Computed properties of La4S3Se3 (Pmc21)

The starting structure is that of Sb2S3 (Pnma), with Sb replaced by La and half of the S replaced by Se in one ordered arrangement.

Method
Structure relaxed by PBE+D3(BJ) in the program GPAW. Relaxed separately: the machine-learned potential PET-OMAD-S+D3(BJ).

Computing times, on virtual CPUs of a shared server
Method | k-points | One run
PBE+D3(BJ) (GPAW) | 5×2×2 | 20 min on 8 CPUs
PET-OMAD-S+D3(BJ) | n/a | under 1 s on 1 CPU
One run is the wall time to compute the 20-atom cell from scratch, at fixed geometry with those k-points, plus any analysis of its bands, orbitals and charges, which differs between methods.

The formation energy's elemental references include the S8 molecule.

Structure
data_La4S3Se3
_symmetry_space_group_name_H-M 'Pmc21'
_symmetry_Int_Tables_number 26
_cell_length_a 4.151
_cell_length_b 10.996
_cell_length_c 11.357
_cell_angle_alpha 90
_cell_angle_beta 90
_cell_angle_gamma 90
loop_
_atom_site_label
_atom_site_fract_x
_atom_site_fract_y
_atom_site_fract_z
S1 0.5 0.1221 0.0482
S2 0 0.6272 0.4525
S3 0 0.0483 0.7725
Se1 0.5 0.1918 0.3757
Se2 0 0.6943 0.1238
Se3 0.5 0.4536 0.2285
La1 0.5 0.2376 0.8136
La2 0 0.2523 0.1857
La3 0 0.0593 0.5108
La4 0.5 0.4408 0.4887

Properties
Formation energy (eV/atom): PBE+D3(BJ) gives −2.207, PET-OMAD-S+D3(BJ) gives −1.970
Bulk modulus (GPa): PBE+D3(BJ) gives 68, PET-OMAD-S+D3(BJ) gives 55
Shear modulus (GPa): PBE+D3(BJ) gives 34, PET-OMAD-S+D3(BJ) gives 18

Stability
At 0 K, PBE+D3(BJ) finds no imaginary vibration at the zone centre.